Relaxed structures: Co3AlSi5

One point defect at a time was put into Co3AlSi5: Al vacancy; Al-on-Si antisite (site 2 of 3); Si-on-Co antisite (next to 1 Al and 7 Si). The perfect cell has 36 atoms. Its lattice was held, and the atoms relaxed.

Co3AlSi5 (P-1), relaxed in r2SCAN:
{"group": "P-1", "cell": {"a": 5.357, "b": 6.575, "c": 7.593, "alpha": 106.99, "beta": 90.0, "gamma": 114.04}, "sites": [["Al", "2i", 0.2557, 0.9997, 0.7497], ["Co", "1a", 0, 0, 0], ["Co", "1b", 0, 0, 0.5], ["Co", "2i", 0.3217, 0.658, 0.1637], ["Co", "2i", 0.3362, 0.6577, 0.6637], ["Si", "2i", 0.0838, 0.6662, 0.4171], ["Si", "2i", 0.0887, 0.6694, 0.9165], ["Si", "2i", 0.2491, 0.0001, 0.2496], ["Si", "2i", 0.4176, 0.3341, 0.0838], ["Si", "2i", 0.4195, 0.3308, 0.5844]]}

Co3AlSi5 (P-1), relaxed in PBEsol:
{"group": "P-1", "cell": {"a": 5.352, "b": 6.571, "c": 7.583, "alpha": 106.96, "beta": 90.0, "gamma": 114.03}, "sites": [["Al", "2i", 0.2561, 0.9997, 0.7497], ["Co", "1a", 0, 0, 0], ["Co", "1b", 0, 0, 0.5], ["Co", "2i", 0.3214, 0.6579, 0.1637], ["Co", "2i", 0.3364, 0.6574, 0.6637], ["Si", "2i", 0.0835, 0.6663, 0.4174], ["Si", "2i", 0.0885, 0.6695, 0.9165], ["Si", "2i", 0.249, 0.0001, 0.2496], ["Si", "2i", 0.4172, 0.3341, 0.0835], ["Si", "2i", 0.4193, 0.3305, 0.5844]]}

A neutral Al vacancy in Co3AlSi5 (P-1), 36-atom cell, relaxed in r2SCAN (doubtful: the result may have an error that comes from the set-up or the analysis):
35
Lattice="6.0044 -2.6783 0.0041 3.57 2.6783 7.1961 -2.4344 -5.3566 7.192" pbc="T T T"
Si 1.897 -1.261 0.656
Si 5.375 -1.362 1.811
Al -0.59 -1.345 1.799
Co 1.271 -2.684 2.417
Si 3.013 -1.299 3.024
Co 4.771 -2.685 3.635
Si 0.591 -1.328 4.185
Si 6.539 -1.29 4.216
Co 2.321 0.062 4.787
Si 4.163 -4.034 5.421
Al 4.149 -1.37 5.502
Co 0.024 -2.677 5.957
Co 6.02 0.055 6.083
Si 1.808 -6.66 6.635
Si 1.769 -4.036 6.556
Si 1.785 -1.355 6.601
Si 7.794 -1.319 6.611
Co -2.381 -5.347 7.178
Co 3.511 -2.817 7.373
Si -0.625 -3.988 7.793
Si 5.39 -4.049 7.754
Si 5.362 -1.356 7.821
Co 7.141 -2.721 8.371
Co 1.254 -5.235 8.456
Si 2.991 -1.304 8.987
Co 4.616 -5.262 9.552
Si 6.54 -4.048 10.162
Si 0.401 -3.949 10.17
Si 6.581 -1.369 10.188
Co 2.366 -2.825 10.587
Si 4.132 -1.372 11.343
Si 4.128 -4.032 11.425
Co 5.908 -2.683 11.956
Al 1.775 -1.4 12.472
Si 1.756 -4.022 12.574

A neutral Al vacancy in Co3AlSi5 (P-1), 36-atom cell, relaxed in PBEsol (doubtful: the result may have an error that comes from the set-up or the analysis):
35
Lattice="6.0012 -2.6762 0.0069 3.5714 2.6762 7.1899 -2.4298 -5.3524 7.183" pbc="T T T"
Si 1.901 -1.252 0.661
Si 5.375 -1.361 1.81
Al -0.588 -1.343 1.796
Co 1.276 -2.681 2.413
Si 3.016 -1.295 3.025
Co 4.77 -2.679 3.636
Si 0.591 -1.327 4.179
Si 6.533 -1.286 4.218
Co 2.32 0.064 4.784
Si 4.161 -4.031 5.421
Al 4.147 -1.369 5.505
Co 0.025 -2.679 5.947
Co 6.018 0.059 6.085
Si 1.77 -4.034 6.546
Si 1.813 -6.652 6.633
Si 1.787 -1.358 6.593
Si 7.793 -1.314 6.61
Co -2.372 -5.34 7.168
Co 3.505 -2.825 7.382
Si 5.389 -4.046 7.745
Si -0.621 -3.982 7.786
Si 5.361 -1.359 7.815
Co 7.139 -2.723 8.364
Co 1.269 -5.218 8.455
Si 2.993 -1.298 8.979
Co 4.607 -5.248 9.541
Si 6.54 -4.05 10.151
Si 0.398 -3.945 10.162
Si 6.587 -1.367 10.181
Co 2.374 -2.84 10.554
Si 4.137 -1.375 11.327
Si 4.132 -4.028 11.417
Co 5.912 -2.686 11.943
Al 1.783 -1.404 12.449
Si 1.76 -4.021 12.557

A neutral Al-on-Si antisite (site 2 of 3) in Co3AlSi5 (P-1), 36-atom cell, relaxed in r2SCAN:
36
Lattice="6.0044 -2.6783 0.0041 3.57 2.6783 7.1961 -2.4344 -5.3566 7.192" pbc="T T T"
Si 1.76 -1.347 0.632
Si 5.396 -1.341 1.8
Si 2.979 -1.335 2.998
Co 4.731 -2.708 3.587
Si 0.566 -4.004 4.206
Si 0.579 -1.337 4.192
Al 6.59 -1.317 4.189
Co 2.339 -5.315 4.782
Co 2.381 0 4.793
Al 4.18 -6.667 5.396
Si 4.18 -4.018 5.404
Al 4.191 -1.32 5.416
Co 0.023 -2.643 6.009
Co 6.019 0.075 6.072
Si 1.809 -6.67 6.591
Si 1.767 -4.021 6.594
Si 1.789 -1.321 6.598
Si 7.776 -1.344 6.597
Co -2.434 -5.355 7.193
Co 3.565 -2.683 7.203
Si -0.63 -4.016 7.788
Si 5.354 -4.02 7.765
Si 5.37 -1.339 7.805
Co 1.11 -5.404 8.363
Co 7.121 -2.718 8.379
Al 2.95 -4.052 9
Si 2.956 -1.347 8.992
Al 2.958 1.308 8.991
Co 4.835 -5.347 9.556
Co 4.794 -0.043 9.62
Si 0.566 -4.038 10.184
Si 6.564 -4.01 10.207
Si 6.55 -1.377 10.181
Co 2.353 -2.676 10.793
Si 4.158 -4.013 11.39
Si 1.748 -4.012 12.593

A neutral Al-on-Si antisite (site 2 of 3) in Co3AlSi5 (P-1), 36-atom cell, relaxed in PBEsol:
36
Lattice="6.0012 -2.6762 0.0069 3.5714 2.6762 7.1899 -2.4298 -5.3524 7.183" pbc="T T T"
Co 6.001 -2.675 0.008
Si 1.76 -1.344 0.632
Si 5.395 -1.34 1.801
Si 2.979 -1.336 2.998
Co 4.731 -2.707 3.583
Si 0.565 -4.002 4.202
Si 0.581 -1.333 4.186
Al 6.586 -1.316 4.189
Co 2.336 -5.309 4.778
Co 2.382 0.001 4.789
Al 4.179 -6.659 5.392
Si 4.179 -4.015 5.399
Al 4.194 -1.318 5.41
Co 0.026 -2.64 6.002
Co 6.02 0.077 6.069
Si 1.809 -6.665 6.587
Si 1.769 -4.015 6.59
Si 1.792 -1.322 6.592
Si 7.774 -1.341 6.593
Co 3.567 -2.681 7.196
Si -0.626 -4.015 7.777
Si 5.356 -4.015 7.758
Si 5.371 -1.339 7.797
Co 1.114 -5.399 8.356
Co 7.119 -2.718 8.373
Al 2.954 -4.05 8.992
Si 2.959 -1.347 8.983
Al 2.959 1.303 8.982
Co 4.839 -5.344 9.546
Co 4.798 -0.044 9.612
Si 0.572 -4.034 10.174
Si 6.566 -4.008 10.201
Si 6.553 -1.376 10.172
Co 2.357 -2.674 10.783
Si 4.16 -4.01 11.378
Si 1.753 -4.009 12.582

A neutral Si-on-Co antisite (next to 1 Al and 7 Si) in Co3AlSi5 (P-1), 36-atom cell, relaxed in r2SCAN:
36
Lattice="6.0044 -2.6783 0.0041 3.57 2.6783 7.1961 -2.4344 -5.3566 7.192" pbc="T T T"
Si 5.278 -1.401 1.773
Si 3.016 -4.01 2.989
Si 2.966 -1.362 3.017
Co 4.807 -2.669 3.592
Si 0.549 -3.982 4.202
Si 0.585 -1.367 4.206
Si 6.534 -1.412 4.336
Co 2.334 0.038 4.781
Al 4.171 -6.665 5.398
Si 4.172 -4.006 5.368
Al 4.159 -1.31 5.401
Si 4.162 1.347 5.442
Co 0.011 -2.647 6.035
Co 6.024 0.041 5.999
Si 1.781 -6.68 6.587
Si 1.787 -4.021 6.567
Si 1.796 -1.319 6.591
Si 7.781 -1.336 6.62
Co 3.572 -8.02 7.216
Co 3.566 -2.68 7.192
Si -0.579 -4.114 7.677
Si 5.373 -3.938 7.685
Si 5.376 -1.313 7.784
Si 5.365 1.304 7.803
Co 1.129 -5.393 8.386
Co 7.116 -2.716 8.381
Al 2.905 -3.985 8.951
Si 2.982 -1.34 8.979
Al 2.962 1.293 9
Si 4.808 -5.399 9.61
Co 4.802 -0.043 9.614
Si 0.662 -4.13 10.239
Si 6.671 -3.922 10.221
Co 2.334 -2.689 10.784
Si 4.095 -3.925 11.484
Co 5.901 -2.645 11.954

A neutral Si-on-Co antisite (next to 1 Al and 7 Si) in Co3AlSi5 (P-1), 36-atom cell, relaxed in PBEsol:
36
Lattice="6.0012 -2.6762 0.0069 3.5714 2.6762 7.1899 -2.4298 -5.3524 7.183" pbc="T T T"
Si 5.277 -1.401 1.776
Si 3.015 -4.006 2.986
Si 2.965 -1.363 3.018
Co 4.806 -2.668 3.592
Si 0.55 -3.98 4.196
Si 0.588 -1.364 4.2
Si 6.532 -1.409 4.332
Co 2.334 0.039 4.78
Al 4.171 -6.658 5.394
Si 4.172 -4.003 5.363
Al 4.16 -1.305 5.397
Si 4.162 1.347 5.44
Co 0.016 -2.644 6.027
Co 6.025 0.044 5.997
Si 1.786 -6.673 6.579
Si 1.788 -4.018 6.56
Si 1.798 -1.319 6.585
Si 7.78 -1.332 6.62
Co 3.574 -8.013 7.211
Co 3.567 -2.677 7.184
Si -0.576 -4.109 7.669
Si 5.372 -3.936 7.681
Si 5.377 -1.314 7.777
Si 5.364 1.302 7.801
Co 1.13 -5.391 8.376
Co 7.115 -2.715 8.375
Al 2.909 -3.986 8.941
Si 2.985 -1.34 8.97
Al 2.966 1.289 8.993
Si 4.81 -5.396 9.602
Co 4.805 -0.045 9.606
Si 0.666 -4.127 10.228
Si 6.669 -3.923 10.212
Co 2.338 -2.688 10.773
Si 4.099 -3.922 11.47
Co 5.903 -2.641 11.943
